Relaxed structures: BiSbTe3

Sheets with different numbers of (001) layers were taken from layered BiSbTe3, stacked as in the bulk. Indices refer to the conventional cell of the ordered crystal (P21/m). On the hexagonal axes of the simpler crystal in which Sb and Bi aren't told apart, (001) is of the type {0001}. Each sheet stands free in vacuum, and its atoms and in-plane lattice relaxed.

BiSbTe3 (P21/m), relaxed in r2SCAN+D3(BJ) (VASP):
{"group": "P2_1/m", "cell": {"a": 7.517, "b": 4.334, "c": 10.716, "beta": 103.43}, "sites": [["Bi", "2e", 0.3567, 0.75, 0.8144], ["Sb", "2e", 0.1535, 0.75, 0.2007], ["Te", "2e", 0.0415, 0.25, 0.3578], ["Te", "2e", 0.2448, 0.25, 0.0034], ["Te", "2e", 0.4707, 0.25, 0.6439]]}

BiSbTe3 (P21/m), relaxed in rev-vdW-DF2 (Quantum ESPRESSO):
{"group": "P2_1/m", "cell": {"a": 7.568, "b": 4.366, "c": 10.552, "beta": 103.69}, "sites": [["Bi", "2e", 0.3556, 0.75, 0.8106], ["Sb", "2e", 0.1536, 0.75, 0.2044], ["Te", "2e", 0.0423, 0.25, 0.3654], ["Te", "2e", 0.2444, 0.25, 0.0033], ["Te", "2e", 0.4679, 0.25, 0.6367]]}

BiSbTe3 (P21/m), relaxed in LDA (CP2K):
{"group": "P2_1/m", "cell": {"a": 7.492, "b": 4.322, "c": 10.299, "beta": 103.94}, "sites": [["Bi", "2e", 0.3542, 0.75, 0.8077], ["Sb", "2e", 0.1526, 0.75, 0.2035], ["Te", "2e", 0.0437, 0.25, 0.3695], ["Te", "2e", 0.2437, 0.25, 0.0031], ["Te", "2e", 0.4661, 0.25, 0.6321]]}

A sheet of BiSbTe3 (P21/m), 1 layer, relaxed in r2SCAN+D3(BJ) (VASP):
10
Lattice="4.3134 0 0 0 7.4904 0 0 0 20.5043" pbc="T T F"
Te 3.235 3.076 6.512
Te 1.078 6.917 6.512
Sb 3.235 0.655 8.146
Bi 1.078 4.36 8.3
Te 1.078 1.829 10.221
Te 3.235 5.661 10.283
Bi 3.235 3.13 12.204
Sb 1.078 6.835 12.358
Te 3.235 0.573 13.992
Te 1.078 4.414 13.992

A sheet of BiSbTe3 (P21/m), 1 layer, relaxed in rev-vdW-DF2 (Quantum ESPRESSO):
10
Lattice="4.3248 0 0 0 7.5093 0 0 0 20.5043" pbc="T T F"
Te 3.244 3.084 6.49
Te 1.081 6.93 6.494
Sb 3.244 0.652 8.149
Bi 1.081 4.373 8.279
Te 1.081 1.834 10.225
Te 3.244 5.675 10.279
Bi 3.244 3.137 12.226
Sb 1.081 6.858 12.355
Te 3.244 0.579 14.01
Te 1.081 4.425 14.014

A sheet of BiSbTe3 (P21/m), 1 layer, relaxed in LDA (CP2K):
10
Lattice="4.2721 0 0 0 7.4183 0 0 0 20.5043" pbc="T T F"
Te 3.204 3.045 6.543
Te 1.068 6.845 6.553
Sb 3.204 0.638 8.214
Bi 1.068 4.321 8.3
Te 1.068 1.807 10.228
Te 3.204 5.612 10.276
Bi 3.204 3.097 12.205
Sb 1.068 6.781 12.29
Te 3.204 0.574 13.952
Te 1.068 4.374 13.961

A sheet of BiSbTe3 (P21/m), 2 layers, relaxed in r2SCAN+D3(BJ) (VASP):
20
Lattice="4.3222 0 0 0 7.5035 0 0 0 30.7399" pbc="T T F"
Te 3.242 3.069 6.408
Te 1.081 6.919 6.407
Sb 3.242 0.642 8.037
Bi 1.081 4.353 8.188
Te 1.081 1.821 10.106
Te 3.242 5.662 10.171
Bi 3.242 3.125 12.076
Sb 1.081 6.836 12.239
Te 3.242 0.569 13.88
Te 1.081 4.406 13.864
Te 1.081 1.914 16.86
Te 3.242 5.58 16.876
Sb 3.242 3.15 18.501
Bi 1.081 6.862 18.664
Te 3.242 0.662 20.634
Te 1.081 4.324 20.568
Bi 3.242 5.633 22.552
Sb 1.081 1.841 22.703
Te 3.242 3.067 24.333
Te 1.081 6.918 24.332

A sheet of BiSbTe3 (P21/m), 2 layers, relaxed in rev-vdW-DF2 (Quantum ESPRESSO):
20
Lattice="4.3423 0 0 0 7.5334 0 0 0 30.7399" pbc="T T F"
Te 3.257 3.084 6.454
Te 1.086 6.944 6.457
Sb 3.257 0.64 8.103
Bi 1.086 4.374 8.232
Te 1.086 1.829 10.172
Te 3.257 5.687 10.231
Bi 3.257 3.136 12.155
Sb 1.086 6.87 12.299
Te 3.257 0.58 13.967
Te 1.086 4.421 13.951
Te 1.086 1.913 16.773
Te 3.257 5.605 16.789
Sb 3.257 3.156 18.441
Bi 1.086 6.89 18.585
Te 1.086 4.339 20.509
Te 3.257 0.664 20.568
Bi 3.257 5.653 22.508
Sb 1.086 1.853 22.637
Te 3.257 3.082 24.283
Te 1.086 6.942 24.286

A sheet of BiSbTe3 (P21/m), 2 layers, relaxed in LDA (CP2K):
20
Lattice="4.2961 0 0 0 7.453 0 0 0 30.7399" pbc="T T F"
Te 3.222 3.045 6.662
Te 1.074 6.865 6.67
Sb 3.222 0.623 8.318
Bi 1.074 4.324 8.404
Te 1.074 1.801 10.325
Te 3.222 5.63 10.378
Bi 3.222 3.098 12.282
Sb 1.074 6.801 12.389
Te 3.222 0.576 14.064
Te 1.074 4.37 14.051
Te 1.074 1.89 16.676
Te 3.222 5.549 16.688
Sb 3.222 3.118 18.351
Bi 1.074 6.821 18.458
Te 3.222 0.665 20.415
Te 1.074 4.289 20.362
Bi 3.222 5.595 22.336
Sb 1.074 1.843 22.422
Te 3.222 3.054 24.07
Te 1.074 6.874 24.078
